Relaxed structures: AsNbO4

In AsNbO4, every Nb atom was replaced by Sb or Ta. Each began in the structure of AsNbO4, and the atoms and the lattice relaxed within its symmetry.

AsTaO4 (Pnna), unstable to distortion according to a learned potential, relaxed in PBE:
{"group": "Pnna", "cell": {"a": 5.517, "b": 11.845, "c": 5.065}, "sites": [["As", "4c", 0.25, 0, 0.6476], ["O", "8e", 0.0855, 0.5898, 0.0889], ["O", "8e", 0.1515, 0.2017, 0.9925], ["Ta", "4d", 0.1221, 0.75, 0.25]]}
